Relaxed structures: BaGa4Se7

One point defect at a time was put into BaGa4Se7: Ga vacancy (site 1 of 4); Se vacancy (site 4 of 7); Li interstitial. The perfect cell has 24 atoms. Its lattice was held, and the atoms relaxed.

BaGa4Se7 (Pc), relaxed in r2SCAN (VASP):
{"group": "Pc", "cell": {"a": 7.696, "b": 6.585, "c": 14.863, "beta": 120.99}, "sites": [["Ba", "2a", 0.5664, 0.3572, 0.547], ["Ga", "2a", 0.0101, 0.1598, 0.242], ["Ga", "2a", 0.2359, 0.3681, 0.7234], ["Ga", "2a", 0.4911, 0.1518, 0.2271], ["Ga", "2a", 0.999, 0.0159, 0.5008], ["Se", "2a", 0.0008, 0.3687, 0.5391], ["Se", "2a", 0.1022, 0.4843, 0.3229], ["Se", "2a", 0.3276, 0.0973, 0.0434], ["Se", "2a", 0.3287, 0.0255, 0.8083], ["Se", "2a", 0.5644, 0.499, 0.2749], ["Se", "2a", 0.787, 0.1431, 0.0566], ["Se", "2a", 0.8188, 0.0284, 0.8066]]}

A neutral Ga vacancy (site 1 of 4) in BaGa4Se7 (Pc), 24-atom cell, relaxed in r2SCAN (VASP):
23
Lattice="0 -6.5847 0 -7.6961 0 0.0013 -0.0446 0 -12.741" pbc="T T T"
Ga -0.266 -0.355 -12.679
Se -2.534 -3.122 -10.771
Se -4.307 -6.356 -10.345
Se -0.333 -6.356 -10.304
Ga -2.326 -1.057 -9.629
Se -6.339 -3.247 -9.545
Ga -4.103 -4.117 -9.259
Ga -6.127 -0.909 -9.177
Se -2.059 -1.234 -7.271
Se -3.337 -4.232 -6.991
Se -6.181 -0.388 -6.827
Ba -7.469 -3.748 -6.453
Ga -3.839 -6.49 -6.355
Se -3.72 -0.113 -3.96
Se -5.525 -3.266 -3.849
Se -1.825 -3.319 -3.664
Se -7.259 -0.02 -3.302
Ga -1.834 -5.642 -2.947
Ga -7.454 -2.547 -2.702
Se -6.167 -5.934 -1.306
Ba -3.98 -2.354 -1.087
Se -2.352 -6.041 -0.645
Se -7.458 -2.673 -0.323

A neutral Ga vacancy (site 1 of 4) in BaGa4Se7 (Pc), 24-atom cell, relaxed in PBEsol (GPAW):
23
Lattice="0 -6.5167 0 -7.6385 0 -0.0012 -0.0483 0 -12.5706" pbc="T T T"
Ga -0.25 -0.336 -12.5
Se -2.472 -3.14 -10.702
Se -4.296 -6.324 -10.255
Se -0.35 -6.225 -10.13
Se -6.337 -3.262 -9.453
Ga -2.309 -1.08 -9.519
Ga -4.07 -4.087 -9.163
Ga -6.117 -0.917 -9.05
Se -2.074 -1.306 -7.146
Se -3.298 -4.179 -6.879
Se -6.213 -0.415 -6.686
Ba -7.394 -3.721 -6.356
Ga -3.854 -6.444 -6.263
Se -3.729 -0.131 -3.856
Se -5.425 -3.247 -3.823
Se -1.84 -3.22 -3.653
Se -7.153 -6.493 -3.285
Ga -1.806 -5.551 -2.915
Ga -7.378 -2.498 -2.685
Se -6.069 -5.829 -1.277
Ba -3.969 -2.272 -1.071
Se -2.347 -5.939 -0.602
Se -7.359 -2.666 -0.291

A neutral Se vacancy (site 4 of 7) in BaGa4Se7 (Pc), 24-atom cell, relaxed in r2SCAN (VASP):
23
Lattice="0 -6.5847 0 -7.6961 0 0.0013 -0.0446 0 -12.741" pbc="T T T"
Ga -0.071 -0.198 -12.725
Se -7.703 -6.441 -10.318
Se -1.985 -3.165 -10.294
Se -5.827 -3.201 -10.002
Ga -2.38 -0.825 -9.554
Ga -5.357 -0.781 -9.494
Ga -3.817 -3.785 -8.966
Ba -0.137 -4.11 -7.302
Se -1.795 -0.69 -7.207
Se -5.947 -0.454 -7.172
Se -3.519 -3.976 -6.666
Ga -3.832 -6.363 -6.326
Se -6.232 -3.531 -4.194
Se -4.056 -0.286 -3.937
Se -0.313 -0.31 -3.896
Se -2.419 -3.421 -3.283
Ga -6.042 -5.65 -3.132
Ga -2.173 -5.734 -2.802
Ga -0.228 -2.551 -2.804
Se -5.695 -5.737 -0.774
Se -2.297 -6.159 -0.451
Se -7.419 -2.528 -0.474
Ba -4.015 -2.669 -0.373

A neutral Se vacancy (site 4 of 7) in BaGa4Se7 (Pc), 24-atom cell, relaxed in PBEsol (GPAW):
23
Lattice="0 -6.5167 0 -7.6385 0 -0.0012 -0.0483 0 -12.5706" pbc="T T T"
Ga -0.078 -0.15 -12.547
Se -1.941 -3.149 -10.236
Se -7.643 -6.34 -10.127
Se -5.81 -3.191 -9.935
Ga -2.367 -0.834 -9.417
Ga -5.322 -0.789 -9.343
Ga -3.782 -3.856 -8.912
Ba -0.14 -4.116 -7.252
Se -1.734 -0.754 -7.067
Se -5.946 -0.508 -7.017
Se -3.462 -3.957 -6.577
Ga -3.795 -6.345 -6.221
Se -6.161 -3.449 -4.216
Se -0.324 -0.264 -3.879
Se -4.04 -0.35 -3.832
Se -2.456 -3.34 -3.276
Ga -5.987 -5.551 -3.093
Ga -0.234 -2.505 -2.795
Ga -2.185 -5.652 -2.744
Se -5.614 -5.615 -0.723
Se -7.349 -2.497 -0.453
Se -2.321 -6.036 -0.373
Ba -3.986 -2.564 -0.374

A neutral Li interstitial in BaGa4Se7 (Pc), 24-atom cell, relaxed in r2SCAN (VASP):
25
Lattice="0 -6.5847 0 -7.6961 0 0.0013 -0.0446 0 -12.741" pbc="T T T"
Li -7.702 -4.018 -11.365
Se -5.488 -3.058 -10.596
Se -0.105 -6.445 -10.27
Se -3.863 -6.416 -10.229
Se -1.711 -3.287 -9.559
Ga -5.831 -1 -9.401
Ga -3.911 -4.205 -9.178
Ga -1.985 -0.939 -9.138
Se -6.219 -0.986 -7.055
Se -4.444 -4.165 -6.875
Se -1.904 -0.621 -6.795
Ba -0.126 -4.254 -6.645
Ga -4.153 -6.506 -6.378
Se -2.197 -3.326 -3.993
Se -4.133 -0.154 -3.883
Se -0.24 -0.101 -3.786
Se -5.938 -3.28 -3.684
Ga -2.231 -5.489 -2.99
Ga -5.994 -5.524 -2.866
Ga -0.303 -2.419 -2.861
Ba -4.001 -2.258 -0.956
Se -2.574 -5.623 -0.65
Se -5.727 -5.778 -0.537
Se -0.627 -2.399 -0.507
Ga -0.329 -6.581 -0.111

A neutral Li interstitial in BaGa4Se7 (Pc), 24-atom cell, relaxed in PBEsol (GPAW):
25
Lattice="0 -6.5167 0 -7.6385 0 -0.0012 -0.0483 0 -12.5706" pbc="T T T"
Li -7.594 -4.027 -11.323
Se -5.429 -3.047 -10.505
Se -3.836 -6.391 -10.112
Se -0.105 -6.356 -10.121
Se -1.627 -3.308 -9.445
Ga -5.809 -1.03 -9.249
Ga -3.852 -4.177 -9.055
Ga -1.956 -0.969 -8.994
Se -6.247 -1.007 -6.899
Se -4.424 -4.102 -6.748
Ba -0.115 -4.269 -6.566
Se -1.848 -0.657 -6.639
Ga -4.127 -6.471 -6.299
Se -2.218 -3.253 -4.029
Se -4.107 -0.201 -3.793
Se -5.852 -3.191 -3.682
Se -0.241 -0.045 -3.748
Ga -2.244 -5.385 -2.937
Ga -0.314 -2.376 -2.862
Ga -5.929 -5.422 -2.806
Ba -3.984 -2.196 -0.951
Se -2.624 -5.512 -0.581
Se -5.652 -5.662 -0.459
Se -0.687 -2.379 -0.505
Ga -0.348 -6.483 -0.147
